Relaxed structures: FeSi2

In FeSi2, one Fe atom in 16 (site 2 of 2) was replaced by Na, Cl or Br. All runs used one cell of 48 atoms, in which the atoms and the lattice relaxed.

Na substituting for Fe (site 2 of 2) in FeSi2 (Cmce), 1 in 16, relaxed in r2SCAN:
48
Lattice="0 7.7297 -0.0663 -10.0152 0 0 5.0076 3.7983 7.7497" pbc="T T T"
Si -6.323 1.828 0.361
Si -3.693 1.828 0.361
Si -8.773 5.611 0.35
Si -1.242 5.611 0.35
Na -5.008 5.009 1.012
Fe 0 1.475 1.475
Si -6.297 7.471 1.664
Si -3.718 7.471 1.664
Si -8.791 3.488 1.756
Si -1.224 3.488 1.756
Si -1.258 7.372 2.061
Si 1.258 7.372 2.061
Si -6.454 3.466 2.218
Si -3.561 3.466 2.218
Fe -5.008 1.594 2.405
Fe 0 5.336 2.397
Si -6.351 5.525 3.489
Si -3.664 5.525 3.489
Si -1.262 9.433 3.47
Si 1.262 9.433 3.47
Fe -7.207 7.67 3.817
Fe -2.809 7.67 3.817
Fe -2.078 3.799 3.928
Fe 2.078 3.799 3.928
Si -1.269 5.943 4.221
Si 1.269 5.943 4.221
Si -6.304 9.778 4.217
Si -3.711 9.778 4.217
Fe -5.008 6.148 5.257
Fe 0 10.053 5.366
Si -6.281 4.149 5.627
Si -3.735 4.149 5.627
Si -1.279 8.007 5.617
Si 1.279 8.007 5.617
Si -3.76 7.994 5.921
Si 3.76 7.994 5.921
Si -1.261 4.219 6.007
Si 1.261 4.219 6.007
Fe -5.008 10.046 6.228
Fe 0 6.218 6.303
Si -1.521 9.872 7.187
Si 1.521 9.872 7.187
Si -3.759 5.92 7.349
Si 3.759 5.92 7.349
Fe -2.892 3.844 7.747
Fe 2.892 3.844 7.747
Fe -2.285 7.669 7.689
Fe 2.285 7.669 7.689

Na substituting for Fe (site 2 of 2) in FeSi2 (Cmce), 1 in 16, relaxed in PBEsol:
48
Lattice="0 7.7406 -0.0563 -9.9577 0 0 4.9788 3.8137 7.7506" pbc="T T T"
Fe -7.851 0.038 0.004
Fe -2.106 0.038 0.004
Si -6.285 1.826 0.375
Si -3.673 1.826 0.375
Si -8.719 5.615 0.374
Si -1.239 5.615 0.374
Na -4.979 5.043 0.996
Fe 0 1.47 1.474
Si -6.253 7.48 1.687
Si -3.705 7.48 1.687
Si -8.735 3.49 1.758
Si -1.222 3.49 1.758
Si -1.251 7.38 2.077
Si 1.251 7.38 2.077
Si -6.391 3.472 2.221
Si -3.567 3.472 2.221
Fe -4.979 1.592 2.418
Fe 0 5.336 2.407
Si -6.307 5.548 3.481
Si -3.651 5.548 3.481
Si -1.259 9.453 3.472
Si 1.259 9.453 3.472
Fe -7.162 7.689 3.833
Fe -2.796 7.689 3.833
Fe -2.07 3.814 3.927
Fe 2.07 3.814 3.927
Si -1.266 5.957 4.229
Si 1.266 5.957 4.229
Si -6.27 9.8 4.239
Si -3.687 9.8 4.239
Fe -4.979 6.169 5.263
Fe 0 10.085 5.366
Si -6.242 4.166 5.629
Si -3.716 4.166 5.629
Si -1.268 8.021 5.615
Si 1.268 8.021 5.615
Si -3.741 8.014 5.935
Si 3.741 8.014 5.935
Si -1.25 4.244 6.009
Si 1.25 4.244 6.009
Fe -4.979 10.073 6.25
Fe 0 6.238 6.311
Si -1.526 9.89 7.151
Si 1.526 9.89 7.151
Si -3.734 5.935 7.349
Si 3.734 5.935 7.349
Fe -2.263 7.687 7.695
Fe 2.263 7.687 7.695

Na substituting for Fe (site 2 of 2) in FeSi2 (Cmce), 1 in 16, relaxed in r2SCAN+rVV10:
48
Lattice="0 7.7202 -0.0643 -9.9927 0 0 4.9964 3.7955 7.7377" pbc="T T T"
Si -6.309 1.822 0.364
Si -3.684 1.822 0.364
Si -8.753 5.604 0.354
Si -1.24 5.604 0.354
Na -4.996 4.998 1.002
Fe 0 1.472 1.472
Si -6.283 7.453 1.664
Si -3.71 7.453 1.664
Si -8.77 3.485 1.753
Si -1.222 3.485 1.753
Si -1.255 7.364 2.061
Si 1.255 7.364 2.061
Si -6.435 3.459 2.213
Si -3.558 3.459 2.213
Fe -4.996 1.583 2.405
Fe 0 5.329 2.397
Si -6.334 5.523 3.479
Si -3.659 5.523 3.479
Si -1.26 9.424 3.464
Si 1.26 9.424 3.464
Fe -7.188 7.665 3.814
Fe -2.804 7.665 3.814
Fe -2.075 3.798 3.92
Fe 2.075 3.798 3.92
Si -1.267 5.938 4.217
Si 1.267 5.938 4.217
Si -6.29 9.769 4.215
Si -3.702 9.769 4.215
Fe -4.996 6.145 5.249
Fe 0 10.044 5.358
Si -6.266 4.148 5.617
Si -3.727 4.148 5.617
Si -1.276 7.999 5.609
Si 1.276 7.999 5.609
Si -3.751 7.987 5.915
Si 3.751 7.987 5.915
Si -1.259 4.217 5.998
Si 1.259 4.217 5.998
Fe -4.996 10.038 6.223
Fe 0 6.214 6.296
Si -1.519 9.862 7.175
Si 1.519 9.862 7.175
Si -3.75 5.915 7.337
Si 3.75 5.915 7.337
Fe -2.888 3.84 7.735
Fe 2.888 3.84 7.735
Fe -2.277 7.659 7.68
Fe 2.277 7.659 7.68

Na substituting for Fe (site 2 of 2) in FeSi2 (Cmce), 1 in 16, relaxed in HSE06:
48
Lattice="0 7.6684 -0.0726 -10.0031 0 0 5.0016 3.7615 7.7141" pbc="T T T"
Si -8.766 5.568 0.344
Si -1.237 5.568 0.344
Si -6.32 1.818 0.364
Si -3.683 1.818 0.364
Na -5.002 4.896 0.962
Fe 0 1.465 1.45
Si -6.295 7.402 1.638
Si -3.708 7.402 1.638
Si -8.782 3.466 1.745
Si -1.221 3.466 1.745
Si -1.256 7.32 2.04
Si 1.256 7.32 2.04
Si -6.463 3.441 2.217
Si -3.54 3.441 2.217
Fe -5.002 1.567 2.42
Fe 0 5.296 2.405
Si -1.259 9.357 3.441
Si 1.259 9.357 3.441
Si -6.347 5.479 3.458
Si -3.656 5.479 3.458
Fe -7.182 7.61 3.783
Fe -2.821 7.61 3.783
Fe -2.056 3.763 3.916
Fe 2.056 3.763 3.916
Si -1.268 5.894 4.206
Si 1.268 5.894 4.206
Si -6.298 9.696 4.203
Si -3.705 9.696 4.203
Fe -5.002 6.101 5.202
Fe 0 9.968 5.316
Si -6.275 4.111 5.596
Si -3.728 4.111 5.596
Si -1.284 7.937 5.592
Si 1.284 7.937 5.592
Si -3.752 7.924 5.885
Si 3.752 7.924 5.885
Si -1.264 4.179 5.983
Si 1.264 4.179 5.983
Fe -5.002 9.968 6.212
Fe 0 6.169 6.297
Si -1.518 9.795 7.175
Si 1.518 9.795 7.175
Si -3.757 5.869 7.307
Si 3.757 5.869 7.307
Fe -2.285 7.598 7.646
Fe 2.285 7.598 7.646
Fe -2.913 3.81 7.704
Fe 2.913 3.81 7.704

Cl substituting for Fe (site 2 of 2) in FeSi2 (Cmce), 1 in 16, spin-polarized, relaxed in r2SCAN:
48
Lattice="0 7.7571 -0.0353 -10.0349 0 0 5.0175 3.8431 7.7848" pbc="T T T"
Fe -7.897 7.741 -0.003
Fe -2.138 7.741 -0.003
Si -6.327 1.873 0.296
Si -3.708 1.873 0.296
Si -8.786 5.582 0.376
Si -1.249 5.582 0.376
Cl -5.017 6.219 1.12
Fe 0 1.409 1.491
Si -8.78 3.439 1.781
Si -1.255 3.439 1.781
Si -6.53 7.925 1.844
Si -3.505 7.925 1.844
Si -6.364 3.69 2.107
Si -3.671 3.69 2.107
Si -1.228 7.294 2.112
Si 1.228 7.294 2.112
Fe -5.017 1.755 2.333
Fe 0 5.282 2.423
Si -1.259 9.422 3.521
Si 1.259 9.422 3.521
Si -6.415 5.498 3.633
Si -3.62 5.498 3.633
Fe -7.261 7.632 3.89
Fe -2.774 7.632 3.89
Fe -2.074 3.758 3.959
Fe 2.074 3.758 3.959
Si -6.327 9.816 4.18
Si -3.708 9.816 4.18
Si -1.254 5.89 4.262
Si 1.254 5.89 4.262
Fe -5.017 6.147 5.316
Fe 0 10.041 5.401
Si -1.268 7.992 5.645
Si 1.268 7.992 5.645
Si -6.303 4.107 5.676
Si -3.732 4.107 5.676
Si -3.773 8.029 5.946
Si 3.773 8.029 5.946
Si -1.255 4.164 6.058
Si 1.255 4.164 6.058
Fe 0 6.196 6.291
Fe -5.017 10.055 6.277
Si -1.509 9.802 7.222
Si 1.509 9.802 7.222
Si -3.772 5.926 7.393
Si 3.772 5.926 7.393
Fe -2.305 7.705 7.718
Fe 2.305 7.705 7.718

Cl substituting for Fe (site 2 of 2) in FeSi2 (Cmce), 1 in 16, spin-polarized, relaxed in PBEsol:
48
Lattice="0 7.7577 -0.0325 -9.9929 0 0 4.9965 3.8461 7.7727" pbc="T T T"
Fe -7.867 7.743 0.002
Fe -2.126 7.743 0.002
Si -6.3 1.874 0.302
Si -3.693 1.874 0.302
Si -8.748 5.581 0.384
Si -1.245 5.581 0.384
Cl -4.996 6.185 1.152
Fe 0 1.402 1.485
Si -8.743 3.434 1.776
Si -1.25 3.434 1.776
Si -6.487 7.908 1.842
Si -3.506 7.908 1.842
Si -6.323 3.69 2.097
Si -3.67 3.69 2.097
Si -1.222 7.29 2.117
Si 1.222 7.29 2.117
Fe -4.996 1.751 2.33
Fe 0 5.273 2.424
Si -1.256 9.423 3.511
Si 1.256 9.423 3.511
Si -6.38 5.508 3.614
Si -3.613 5.508 3.614
Fe -2.066 3.762 3.949
Fe 2.066 3.762 3.949
Fe -7.226 7.632 3.891
Fe -2.767 7.632 3.891
Si -6.299 9.819 4.179
Si -3.694 9.819 4.179
Si -1.25 5.893 4.262
Si 1.25 5.893 4.262
Fe -4.996 6.159 5.303
Fe 0 10.054 5.394
Si -1.26 7.998 5.637
Si 1.26 7.998 5.637
Si -6.273 4.112 5.664
Si -3.72 4.112 5.664
Si -3.76 8.038 5.942
Si 3.76 8.038 5.942
Si -1.249 4.175 6.05
Si 1.249 4.175 6.05
Fe 0 6.204 6.284
Fe -4.996 10.064 6.275
Si -1.5 9.815 7.209
Si 1.5 9.815 7.209
Si -3.754 5.93 7.375
Si 3.754 5.93 7.375
Fe -2.288 7.71 7.707
Fe 2.288 7.71 7.707

Cl substituting for Fe (site 2 of 2) in FeSi2 (Cmce), 1 in 16, spin-polarized, relaxed in r2SCAN+rVV10:
48
Lattice="0 7.7449 -0.0331 -10.01 0 0 5.005 3.8392 7.7745" pbc="T T T"
Fe -7.879 7.729 -0.001
Fe -2.131 7.729 -0.001
Si -6.311 1.868 0.3
Si -3.699 1.868 0.3
Si -8.763 5.573 0.38
Si -1.247 5.573 0.38
Cl -5.005 6.201 1.119
Fe 0 1.406 1.486
Si -8.757 3.433 1.778
Si -1.253 3.433 1.778
Si -6.509 7.901 1.84
Si -3.502 7.901 1.84
Si -6.344 3.684 2.104
Si -3.666 3.684 2.104
Si -1.225 7.283 2.112
Si 1.225 7.283 2.112
Fe -5.005 1.743 2.338
Fe 0 5.273 2.424
Si -1.257 9.409 3.515
Si 1.257 9.409 3.515
Si -6.397 5.493 3.622
Si -3.613 5.493 3.622
Fe -7.238 7.624 3.886
Fe -2.772 7.624 3.886
Fe -2.068 3.755 3.954
Fe 2.068 3.755 3.954
Si -6.311 9.805 4.182
Si -3.699 9.805 4.182
Si -1.252 5.884 4.26
Si 1.252 5.884 4.26
Fe -5.005 6.143 5.307
Fe 0 10.029 5.393
Si -1.265 7.982 5.637
Si 1.265 7.982 5.637
Si -6.287 4.106 5.668
Si -3.723 4.106 5.668
Si -3.764 8.02 5.942
Si 3.764 8.02 5.942
Si -1.252 4.161 6.05
Si 1.252 4.161 6.05
Fe 0 6.19 6.286
Fe -5.005 10.044 6.275
Si -1.506 9.789 7.211
Si 1.506 9.789 7.211
Si -3.761 5.92 7.381
Si 3.761 5.92 7.381
Fe -2.295 7.694 7.709
Fe 2.295 7.694 7.709

Br substituting for Fe (site 2 of 2) in FeSi2 (Cmce), 1 in 16, spin-polarized, relaxed in r2SCAN:
48
Lattice="0 7.7695 -0.0469 -10.063 0 0 5.0315 3.8376 7.8015" pbc="T T T"
Fe -7.935 7.763 -0.024
Fe -2.128 7.763 -0.024
Si -6.347 1.884 0.291
Si -3.716 1.884 0.291
Si -8.815 5.591 0.37
Si -1.248 5.591 0.37
Br -5.031 6.145 1.158
Fe 0 1.413 1.49
Si -8.808 3.443 1.782
Si -1.255 3.443 1.782
Si -6.567 7.956 1.834
Si -3.496 7.956 1.834
Si -6.403 3.67 2.139
Si -3.66 3.67 2.139
Si -1.229 7.305 2.102
Si 1.229 7.305 2.102
Fe -5.031 1.76 2.348
Fe 0 5.29 2.423
Si -1.257 9.431 3.513
Si 1.257 9.431 3.513
Si -6.449 5.488 3.658
Si -3.614 5.488 3.658
Fe -7.288 7.644 3.888
Fe -2.775 7.644 3.888
Fe -2.067 3.754 3.974
Fe 2.067 3.754 3.974
Si -6.347 9.823 4.188
Si -3.716 9.823 4.188
Si -1.253 5.896 4.262
Si 1.253 5.896 4.262
Fe -5.031 6.146 5.319
Fe 0 10.055 5.386
Si -1.271 7.994 5.646
Si 1.271 7.994 5.646
Si -6.319 4.105 5.69
Si -3.744 4.105 5.69
Si -3.785 8.026 5.947
Si 3.785 8.026 5.947
Si -1.255 4.174 6.066
Si 1.255 4.174 6.066
Fe 0 6.203 6.304
Fe -5.031 10.061 6.279
Si -1.559 9.823 7.176
Si 1.559 9.823 7.176
Si -3.786 5.93 7.404
Si 3.786 5.93 7.404
Fe -2.322 7.705 7.726
Fe 2.322 7.705 7.726

Br substituting for Fe (site 2 of 2) in FeSi2 (Cmce), 1 in 16, spin-polarized, relaxed in PBEsol:
48
Lattice="0 7.7728 -0.0472 -10.023 0 0 5.0115 3.8388 7.7849" pbc="T T T"
Fe -7.906 7.769 -0.02
Fe -2.117 7.769 -0.02
Si -6.323 1.886 0.294
Si -3.7 1.886 0.294
Si -8.779 5.592 0.375
Si -1.244 5.592 0.375
Br -5.012 6.113 1.178
Fe 0 1.404 1.485
Si -8.773 3.437 1.774
Si -1.25 3.437 1.774
Si -6.525 7.953 1.837
Si -3.498 7.953 1.837
Si -6.364 3.669 2.125
Si -3.659 3.669 2.125
Si -1.224 7.3 2.105
Si 1.224 7.3 2.105
Fe -5.012 1.77 2.33
Fe 0 5.28 2.418
Si -1.255 9.432 3.5
Si 1.255 9.432 3.5
Si -6.415 5.5 3.642
Si -3.608 5.5 3.642
Fe -7.261 7.638 3.889
Fe -2.762 7.638 3.889
Fe -2.062 3.757 3.958
Fe 2.062 3.757 3.958
Si -6.321 9.82 4.172
Si -3.702 9.82 4.172
Si -1.247 5.897 4.257
Si 1.247 5.897 4.257
Fe -5.012 6.158 5.305
Fe 0 10.071 5.373
Si -1.261 8.002 5.636
Si 1.261 8.002 5.636
Si -6.291 4.105 5.675
Si -3.732 4.105 5.675
Si -3.772 8.036 5.938
Si 3.772 8.036 5.938
Si -1.25 4.185 6.054
Si 1.25 4.185 6.054
Fe 0 6.21 6.291
Fe -5.012 10.069 6.268
Si -1.551 9.839 7.153
Si 1.551 9.839 7.153
Si -3.769 5.932 7.383
Si 3.769 5.932 7.383
Fe -2.306 7.711 7.709
Fe 2.306 7.711 7.709

Br substituting for Fe (site 2 of 2) in FeSi2 (Cmce), 1 in 16, spin-polarized, relaxed in r2SCAN+rVV10:
48
Lattice="0 7.7578 -0.0454 -10.0388 0 0 5.0194 3.8333 7.7911" pbc="T T T"
Fe -7.917 7.751 -0.023
Fe -2.121 7.751 -0.023
Si -6.333 1.88 0.294
Si -3.706 1.88 0.294
Si -8.793 5.582 0.373
Si -1.246 5.582 0.373
Br -5.019 6.125 1.156
Fe 0 1.41 1.486
Si -8.786 3.438 1.78
Si -1.253 3.438 1.78
Si -6.546 7.933 1.829
Si -3.493 7.933 1.829
Si -6.385 3.663 2.135
Si -3.654 3.663 2.135
Si -1.227 7.294 2.101
Si 1.227 7.294 2.101
Fe -5.019 1.749 2.351
Fe 0 5.281 2.423
Si -1.256 9.418 3.507
Si 1.256 9.418 3.507
Si -6.431 5.482 3.649
Si -3.607 5.482 3.649
Fe -7.266 7.636 3.883
Fe -2.773 7.636 3.883
Fe -2.062 3.75 3.968
Fe 2.062 3.75 3.968
Si -6.332 9.811 4.189
Si -3.707 9.811 4.189
Si -1.251 5.89 4.26
Si 1.251 5.89 4.26
Fe -5.019 6.141 5.31
Fe 0 10.043 5.377
Si -1.268 7.984 5.638
Si 1.268 7.984 5.638
Si -6.304 4.103 5.682
Si -3.735 4.103 5.682
Si -3.776 8.017 5.942
Si 3.776 8.017 5.942
Si -1.252 4.171 6.059
Si 1.252 4.171 6.059
Fe 0 6.196 6.3
Fe -5.019 10.05 6.276
Si -1.556 9.81 7.165
Si 1.556 9.81 7.165
Si -3.776 5.923 7.393
Si 3.776 5.923 7.393
Fe -2.313 7.695 7.716
Fe 2.313 7.695 7.716
